CsInCl4 (R-3m)

This crystal was derived from CsLuCl4 (R-3m; itself made from BaF2 by substitution) by replacing Lu by In.

The geometry is from PBEsol (VASP, 450 eV cutoff) under symmetry constraints. Values from the machine-learned potential SevenNet-l3i5 follow a separate relaxation.

Computing times, on virtual CPUs of a shared server
Method | k-points | One run
PBEsol (VASP) | 6×6×6 | 84 s on 1 CPU
SevenNet-l3i5 | n/a | under 1 s on 1 CPU
One run is the wall time to compute the 6-atom cell from scratch, at fixed geometry with those k-points, plus any analysis of its bands, orbitals and charges, which differs between methods.

A machine-learned potential finds that this structure, once disturbed, distorts and gains at least 217 meV per atom.

data_CsInCl4
_symmetry_space_group_name_H-M 'R-3m'
_symmetry_Int_Tables_number 166
_cell_length_a 4.992
_cell_length_b 4.992
_cell_length_c 24.639
_cell_angle_alpha 90
_cell_angle_beta 90
_cell_angle_gamma 120
loop_
_atom_site_label
_atom_site_fract_x
_atom_site_fract_y
_atom_site_fract_z
Cl1 0 0 0.351
Cl2 0 0 0.0979
Cs1 0 0 0.5
In1 0 0 0

Cs has 8 Cl at 3.34 to 3.67 Å; In has 8 Cl at 2.41 to 2.91 Å.

Property | PBEsol | SevenNet-l3i5
Band gap (eV) | 1.30 | n/a
Formation energy (eV/atom) | −1.300 | −1.305
Volume per atom (Å³) | 29.54 | 32.06

In PBEsol the gap is indirect; the valence edge is mainly Cl p; the conduction edge is mainly In s and Cl p.

At 0 K, PBEsol finds it unstable against strain.